Relaxed structures: InGaSe2

The amount of Sn in InGaSe2 was varied, by putting it in place of one Ga atom (site 2 of 4) in cells of 48 and 16 atoms. In each cell the atoms and the lattice relaxed.

Sn substituting for Ga (site 2 of 4) in InGaSe2 (P3m1), 8.33% Sn, spin-polarized, relaxed in r2SCAN+D3(BJ) (VASP):
{"group": "P31m", "cell": {"a": 6.768, "c": 33.088}, "sites": [["Ga", "1a", 0, 0, 0.5851], ["Ga", "2b", "1/3", "2/3", 0.5863], ["Ga", "2b", "1/3", "2/3", 0.6598], ["Ga", "3c", 0, 0.3324, 0.9117], ["Ga", "3c", 0, 0.3334, 0.4218], ["In", "1a", 0, 0, 0.0824], ["In", "1a", 0, 0, 0.1664], ["In", "2b", "1/3", "2/3", 0.0824], ["In", "2b", "1/3", "2/3", 0.1664], ["In", "3c", 0, 0.3319, 0.8328], ["In", "3c", 0, 0.3334, 0.3428], ["Se", "1a", 0, 0, 0.3027], ["Se", "1a", 0, 0, 0.4549], ["Se", "1a", 0, 0, 0.7918], ["Se", "1a", 0, 0, 0.9451], ["Se", "2b", "1/3", "2/3", 0.3027], ["Se", "2b", "1/3", "2/3", 0.4549], ["Se", "2b", "1/3", "2/3", 0.7929], ["Se", "2b", "1/3", "2/3", 0.9446], ["Se", "3c", 0, 0.3333, 0.2065], ["Se", "3c", 0, 0.3334, 0.0422], ["Se", "3c", 0, 0.3376, 0.553], ["Se", "3c", 0, 0.3771, 0.697], ["Sn", "1a", 0, 0, 0.668]]}

Sn substituting for Ga (site 2 of 4) in InGaSe2 (P3m1), 8.33% Sn, spin-polarized, relaxed in PBE+D3(BJ) (VASP):
{"group": "P31m", "cell": {"a": 6.791, "c": 32.719}, "sites": [["Ga", "1a", 0, 0, 0.5833], ["Ga", "2b", "1/3", "2/3", 0.5855], ["Ga", "2b", "1/3", "2/3", 0.6605], ["Ga", "3c", 0, 0.3319, 0.9124], ["Ga", "3c", 0, 0.3335, 0.4225], ["In", "1a", 0, 0, 0.0819], ["In", "1a", 0, 0, 0.1671], ["In", "2b", "1/3", "2/3", 0.082], ["In", "2b", "1/3", "2/3", 0.1671], ["In", "3c", 0, 0.3317, 0.8322], ["In", "3c", 0, 0.3334, 0.3423], ["Se", "1a", 0, 0, 0.3011], ["Se", "1a", 0, 0, 0.4567], ["Se", "1a", 0, 0, 0.79], ["Se", "1a", 0, 0, 0.947], ["Se", "2b", "1/3", "2/3", 0.301], ["Se", "2b", "1/3", "2/3", 0.4568], ["Se", "2b", "1/3", "2/3", 0.7912], ["Se", "2b", "1/3", "2/3", 0.9463], ["Se", "3c", 0, 0.3333, 0.2084], ["Se", "3c", 0, 0.3335, 0.0406], ["Se", "3c", 0, 0.3396, 0.5509], ["Se", "3c", 0, 0.3735, 0.6989], ["Sn", "1a", 0, 0, 0.6676]]}

Sn substituting for Ga (site 2 of 4) in InGaSe2 (P3m1), 25% Sn, relaxed in r2SCAN+D3(BJ) (VASP):
16
Lattice="-1.9256 -3.3352 -0.1127 3.8975 -0.0268 0.0533 0.4391 0.8182 33.5212" pbc="T T T"
Se 0.09 -2.022 1.41
In 2.025 -0.961 2.809
In 1.989 -1.032 5.586
Se 0.017 -2.162 6.87
Se 1.956 -1.174 10.118
In -0.016 -2.304 11.403
Ga -0.051 -2.378 14.015
Se 1.881 -1.307 15.174
Se -0.214 -2.497 18.339
Ga 1.744 -1.445 19.566
Sn 2.694 0.152 22.014
Se 0.667 -0.954 23.509
Se 2.593 0.066 26.712
In 0.621 -1.064 27.999
Ga 0.588 -1.138 30.61
Se 2.522 -0.067 31.769

Sn substituting for Ga (site 2 of 4) in InGaSe2 (P3m1), 25% Sn, relaxed in PBE+D3(BJ) (VASP):
16
Lattice="-1.9312 -3.3468 -0.1122 3.9087 -0.0268 0.0527 0.4406 0.8298 33.1275" pbc="T T T"
Se 0.087 -2.022 1.342
In 2.028 -0.956 2.765
In 1.991 -1.03 5.549
Se 0.013 -2.165 6.857
Se 1.979 -1.156 9.947
In 0.001 -2.291 11.256
Ga -0.034 -2.363 13.879
Se 1.904 -1.29 15.063
Se -0.206 -2.528 18.076
Ga 1.757 -1.473 19.329
Sn 2.693 0.127 21.766
Se 0.663 -0.986 23.283
Se 2.58 0.076 26.318
In 0.6 -1.058 27.629
Ga 0.582 -1.124 30.252
Se 2.521 -0.05 31.438
